Relaxed structures: Pb2SnSe3

Films of Pb2SnSe3 with (100) faces were cut to different thicknesses. Each has the bulk's composition, and bare surfaces. Indices refer to the conventional cell of the ordered crystal (I4/mmm). On the cubic axes of the simpler crystal in which Sn and Pb aren't told apart, (100) is of the type {110}. The in-plane lattice was held at the bulk's, and all atoms relaxed.

Pb2SnSe3 (I4/mmm), relaxed in r2SCAN (VASP):
{"group": "I4/mmm", "cell": {"a": 4.335, "c": 18.387}, "sites": [["Pb", "4e", 0, 0, 0.3338], ["Se", "2b", 0, 0, 0.5], ["Se", "4e", 0, 0, 0.1638], ["Sn", "2a", 0, 0, 0]]}

The (100) surface of Pb2SnSe3 (I4/mmm), 4.3 Å film, relaxed in r2SCAN (VASP):
12
Lattice="18.3827 0 0 0 4.3351 0 0 0 15.1424" pbc="T T F"
Pb 6.144 2.168 6.62
Sn 12.255 2.168 6.623
Pb 18.366 2.168 6.62
Se 9.229 2.168 6.691
Se 15.282 2.168 6.691
Se 3.064 2.168 6.763
Se 12.255 0.001 8.38
Se 0.037 0.001 8.451
Sn 3.064 0.001 8.519
Se 6.09 0.001 8.451
Pb 9.175 0.001 8.522
Pb 15.336 0.001 8.522

The (100) surface of Pb2SnSe3 (I4/mmm), 4.3 Å film, relaxed in PBEsol (GPAW):
12
Lattice="18.126 0 0 0 4.2717 0 0 0 15.1424" pbc="T T F"
Se 3.021 2.136 6.648
Se 9.105 2.136 6.611
Se 15.064 2.136 6.611
Pb 6.062 2.136 6.682
Sn 12.084 2.136 6.716
Pb 18.106 2.136 6.682
Sn 3.021 0.001 8.426
Se 0.041 0.001 8.531
Se 6.001 0.001 8.531
Pb 9.043 0.001 8.46
Se 12.084 0.001 8.495
Pb 15.125 0.001 8.46

The (100) surface of Pb2SnSe3 (I4/mmm), 6.4 Å film, relaxed in r2SCAN (VASP):
18
Lattice="18.3827 0 0 0 4.3351 0 0 0 17.2849" pbc="T T F"
Se 9.209 2.168 6.528
Se 15.302 2.168 6.528
Pb 6.254 2.168 6.586
Pb 18.256 2.168 6.586
Se 3.064 2.168 6.693
Sn 12.255 2.168 6.707
Se 0.024 0.001 8.642
Sn 3.064 0.001 8.642
Se 6.104 0.001 8.642
Pb 9.186 0.001 8.642
Se 12.255 0.001 8.642
Pb 15.325 0.001 8.642
Se 3.064 2.168 10.592
Sn 12.255 2.168 10.578
Pb 6.254 2.168 10.698
Pb 18.256 2.168 10.698
Se 9.209 2.168 10.757
Se 15.302 2.168 10.757

The (100) surface of Pb2SnSe3 (I4/mmm), 6.4 Å film, relaxed in PBEsol (GPAW):
18
Lattice="18.126 0 0 0 4.2717 0 0 0 17.2849" pbc="T T F"
Se 9.122 2.137 6.539
Se 15.046 2.137 6.539
Pb 6.179 2.137 6.591
Pb 17.989 2.137 6.591
Se 3.021 2.136 6.728
Sn 12.084 2.136 6.707
Se 0.046 0.001 8.642
Sn 3.021 0.001 8.642
Se 5.996 0.001 8.642
Pb 9.052 0.001 8.642
Se 12.084 0.001 8.642
Pb 15.116 0.001 8.642
Se 3.021 2.137 10.556
Sn 12.084 2.137 10.578
Pb 6.179 2.136 10.694
Se 9.122 2.136 10.746
Se 15.046 2.136 10.746
Pb 17.989 2.136 10.694

The (100) surface of Pb2SnSe3 (I4/mmm), 8.6 Å film, relaxed in r2SCAN (VASP):
24
Lattice="18.3827 0 0 0 4.3351 0 0 0 19.4273" pbc="T T F"
Se 3.064 2.168 6.549
Pb 6.178 2.168 6.515
Se 9.23 2.168 6.468
Sn 12.255 2.168 6.531
Se 15.28 2.168 6.468
Pb 18.333 2.168 6.515
Sn 3.064 0.001 8.327
Se 12.255 0.001 8.32
Se 0.032 0.001 8.381
Se 6.095 0.001 8.381
Pb 9.199 0.001 8.357
Pb 15.311 0.001 8.357
Se 9.224 2.168 11.046
Se 15.287 2.168 11.046
Pb 0.008 2.168 11.07
Se 3.064 2.168 11.108
Pb 6.12 2.168 11.07
Sn 12.255 2.168 11.1
Sn 3.064 0.001 12.897
Pb 9.141 0.001 12.913
Se 12.255 0.001 12.878
Pb 15.369 0.001 12.913
Se 0.039 0.001 12.96
Se 6.089 0.001 12.96

The (100) surface of Pb2SnSe3 (I4/mmm), 8.6 Å film, relaxed in PBEsol (GPAW):
24
Lattice="18.126 0 0 0 4.2717 0 0 0 19.4273" pbc="T T F"
Se 3.021 2.137 6.547
Se 9.112 2.137 6.49
Se 15.056 2.137 6.49
Pb 6.08 2.137 6.613
Pb 18.088 2.137 6.613
Sn 12.084 2.137 6.71
Sn 3.021 0.001 8.36
Pb 9.056 0.001 8.394
Pb 15.112 0.001 8.394
Se 0.042 0.001 8.496
Se 6 0.001 8.496
Se 12.084 0.001 8.531
Se 3.021 2.137 10.896
Se 9.105 2.137 10.931
Se 15.063 2.137 10.931
Pb 6.049 2.137 11.033
Pb 18.119 2.137 11.033
Sn 12.084 2.137 11.068
Sn 3.021 0.001 12.718
Pb 9.025 0.001 12.814
Pb 15.143 0.001 12.814
Se 0.049 0.001 12.938
Se 5.993 0.001 12.938
Se 12.084 0.001 12.88
